Relaxed structures: ZrCuSiP

In ZrCuSiP, one Cu atom in 8 was replaced by Fe, Co or Zn. All runs used one cell of 32 atoms, in which the atoms and the lattice relaxed.

Fe substituting for Cu in ZrCuSiP (P4/nmm), 1 in 8, spin-polarized, relaxed in r2SCAN (VASP):
{"group": "I-4m2", "cell": {"a": 7.169, "c": 18.918}, "sites": [["Cu", "2d", 0, 0.5, 0.75], ["Cu", "4e", 0, 0, 0.2496], ["Cu", "8h", 0.2454, 0.2546, 0.75], ["Fe", "2c", 0, 0.5, 0.25], ["P", "8i", 0, 0.2511, 0.8353], ["P", "8i", 0, 0.2537, 0.3322], ["Si", "2a", 0, 0, 0], ["Si", "2b", 0, 0, 0.5], ["Si", "4f", 0, 0.5, 0.0003], ["Si", "8g", 0.25, 0.25, 0.5], ["Zr", "8i", 0, 0.2489, 0.6147], ["Zr", "8i", 0, 0.2505, 0.115]]}

Fe substituting for Cu in ZrCuSiP (P4/nmm), 1 in 8, spin-polarized, relaxed in PBEsol (VASP):
{"group": "I-4m2", "cell": {"a": 7.127, "c": 18.599}, "sites": [["Cu", "2d", 0, 0.5, 0.75], ["Cu", "4e", 0, 0, 0.2499], ["Cu", "8h", 0.2469, 0.2531, 0.75], ["Fe", "2c", 0, 0.5, 0.25], ["P", "8i", 0, 0.2517, 0.8364], ["P", "8i", 0, 0.2563, 0.3324], ["Si", "2a", 0, 0, 0], ["Si", "2b", 0, 0, 0.5], ["Si", "4f", 0, 0.5, 0.0003], ["Si", "8g", 0.2498, 0.2498, 0], ["Zr", "8i", 0, 0.2479, 0.6161], ["Zr", "8i", 0, 0.2497, 0.116]]}

Co substituting for Cu in ZrCuSiP (P4/nmm), 1 in 8, relaxed in r2SCAN (VASP):
{"group": "I-4m2", "cell": {"a": 7.155, "c": 18.867}, "sites": [["Co", "2c", 0, 0.5, 0.25], ["Cu", "2d", 0, 0.5, 0.75], ["Cu", "4e", 0, 0, 0.2505], ["Cu", "8h", 0.2473, 0.2527, 0.75], ["P", "8i", 0, 0.2508, 0.8348], ["P", "8i", 0, 0.2588, 0.3309], ["Si", "2a", 0, 0, 0], ["Si", "2b", 0, 0, 0.5], ["Si", "4f", 0, 0.5, 0.5001], ["Si", "8g", 0.25, 0.25, 0], ["Zr", "8i", 0, 0.2474, 0.6158], ["Zr", "8i", 0, 0.2506, 0.1151]]}

Co substituting for Cu in ZrCuSiP (P4/nmm), 1 in 8, relaxed in PBEsol (VASP):
{"group": "I-4m2", "cell": {"a": 7.125, "c": 18.558}, "sites": [["Co", "2c", 0, 0.5, 0.25], ["Cu", "2d", 0, 0.5, 0.75], ["Cu", "4e", 0, 0, 0.25], ["Cu", "8h", 0.2475, 0.2525, 0.75], ["P", "8i", 0, 0.251, 0.8361], ["P", "8i", 0, 0.2582, 0.3318], ["Si", "2a", 0, 0, 0], ["Si", "2b", 0, 0, 0.5], ["Si", "4f", 0, 0.5, 0.5001], ["Si", "8g", 0.2499, 0.2499, 0], ["Zr", "8i", 0, 0.247, 0.6168], ["Zr", "8i", 0, 0.2504, 0.1161]]}

Zn substituting for Cu in ZrCuSiP (P4/nmm), 1 in 8, relaxed in r2SCAN (VASP):
{"group": "I-4m2", "cell": {"a": 7.161, "c": 19.125}, "sites": [["Cu", "2d", 0, 0.5, 0.75], ["Cu", "4e", 0, 0, 0.2502], ["Cu", "8h", 0.2496, 0.2504, 0.75], ["P", "8i", 0, 0.2475, 0.3362], ["P", "8i", 0, 0.2494, 0.8347], ["Si", "2a", 0, 0, 0], ["Si", "2b", 0, 0, 0.5], ["Si", "4f", 0, 0.5, 0.0001], ["Si", "8g", 0.2499, 0.2499, 0.5], ["Zn", "2c", 0, 0.5, 0.25], ["Zr", "8i", 0, 0.2485, 0.1131], ["Zr", "8i", 0, 0.252, 0.6133]]}

Zn substituting for Cu in ZrCuSiP (P4/nmm), 1 in 8, relaxed in PBEsol (VASP):
{"group": "I-4m2", "cell": {"a": 7.125, "c": 18.817}, "sites": [["Cu", "2d", 0, 0.5, 0.75], ["Cu", "4e", 0, 0, 0.2505], ["Cu", "8h", 0.2499, 0.2501, 0.25], ["P", "8i", 0, 0.2471, 0.3379], ["P", "8i", 0, 0.2494, 0.8356], ["Si", "2a", 0, 0, 0], ["Si", "2b", 0, 0, 0.5], ["Si", "4f", 0, 0.5, 0.0001], ["Si", "8g", 0.25, 0.25, 0.5], ["Zn", "2c", 0, 0.5, 0.25], ["Zr", "8i", 0, 0.2487, 0.1143], ["Zr", "8i", 0, 0.2521, 0.6145]]}
